Sc2InGa2N5 (R3m)

The starting structure is that of ScN (Fm-3m), with 2/5 of the Sc replaced by Ga and 1/5 of the Sc replaced by In in one ordered arrangement.

How was it computed?
VASP relaxed the cell in r2SCAN, with PBE PAW potentials (N, Sc_sv, Ga_d, In_d), a 520 eV cutoff, Gaussian smearing of 0.02 eV. A copy was also relaxed with PBEsol (VASP) and the machine-learned potential PET-OMat-S.

Computing times, on virtual CPUs of a shared Intel Xeon server
Method | k-points | One run
r2SCAN (VASP) | 10×10×10 | 2.8 min on 8 CPUs
PBEsol (VASP) | 10×10×10 | 2.6 min on 4 CPUs
LAK (VASP) | 10×10×10 | 7.5 min on 4 CPUs
PET-OMat-S | n/a | under 1 s on 1 CPU
One run is the wall time to compute the 10-atom cell from scratch, at fixed geometry with those k-points, plus any analysis of its bands, orbitals and charges, which differs between methods.

Where are the atoms?
data_Sc2InGa2N5
_symmetry_space_group_name_H-M 'R3m'
_symmetry_Int_Tables_number 160
_cell_length_a 3.153
_cell_length_b 3.153
_cell_length_c 37.92
_cell_angle_alpha 90
_cell_angle_beta 90
_cell_angle_gamma 120
loop_
_atom_site_label
_atom_site_fract_x
_atom_site_fract_y
_atom_site_fract_z
N1 0 0 0.3047
N2 0 0 0.8976
N3 0 0 0.4968
N4 0 0 0.1011
N5 0 0 0.7
Sc1 0 0 0.1972
Sc2 0 0 0.4006
Ga1 0 0 0.0023
Ga2 0 0 0.7989
In1 0 0 0.6008

What does the calculation predict?
Property | Method and value
Band gap (eV) | r2SCAN gives 2.00, PBEsol gives 1.50
Formation energy (eV/atom) | r2SCAN gives −0.914, PBEsol gives −0.840, PET-OMat-S gives −0.706
Volume per atom (Å³) | r2SCAN gives 10.89, PBEsol gives 10.76, PET-OMat-S gives 11.13
Bulk modulus (GPa) | PET-OMat-S gives 188

In r2SCAN the gap is indirect; the valence edge is mainly N p; the conduction edge is mainly Sc d. Local-orbital LDA in the program SIESTA disagrees on the formation energy, giving −1.265 eV/atom.

What is known of its stability?
At 0 K, PET-OMat-S finds no imaginary vibration in a supercell of 40 atoms.